Relaxed structures: GeSiO4

A uniaxial stress strained GeSiO4 along [0001]. Positive strain is tensile. The atoms and the rest of the lattice relaxed, so that the only stress is the imposed one.

GeSiO4 (P63), -1.5% uniaxial strain along [0001], relaxed in PBEsol (Quantum ESPRESSO):
{"group": "P6_3", "cell": {"a": 5.105, "c": 8.773}, "sites": [["Ge", "2b", "1/3", "2/3", 0.0599], ["O", "2b", "1/3", "2/3", 0.2554], ["O", "6c", 0.0143, 0.6268, 0.499], ["Si", "2b", "1/3", "2/3", 0.4378]]}

GeSiO4 (P63), +1.5% uniaxial strain along [0001], relaxed in PBEsol (Quantum ESPRESSO):
{"group": "P6_3", "cell": {"a": 5.047, "c": 9.04}, "sites": [["Ge", "2b", "1/3", "2/3", 0.0644], ["O", "2b", "1/3", "2/3", 0.2562], ["O", "6c", 0.0134, 0.6286, 0.4981], ["Si", "2b", "1/3", "2/3", 0.4351]]}

GeSiO4 (P63), +3% uniaxial strain along [0001], relaxed in PBEsol (Quantum ESPRESSO):
{"group": "P6_3", "cell": {"a": 5.016, "c": 9.174}, "sites": [["Ge", "2b", "1/3", "2/3", 0.0664], ["O", "2b", "1/3", "2/3", 0.2566], ["O", "6c", 0.0129, 0.6298, 0.4977], ["Si", "2b", "1/3", "2/3", 0.4339]]}

GeSiO4 (P63), +3% uniaxial strain along [0001], other dimensions held, relaxed in PBEsol (Quantum ESPRESSO):
{"group": "P6_3", "cell": {"a": 5.075, "c": 9.174}, "sites": [["Ge", "2b", "1/3", "2/3", 0.0661], ["O", "2b", "1/3", "2/3", 0.2565], ["O", "6c", 0.0126, 0.6211, 0.4977], ["Si", "2b", "1/3", "2/3", 0.4342]]}
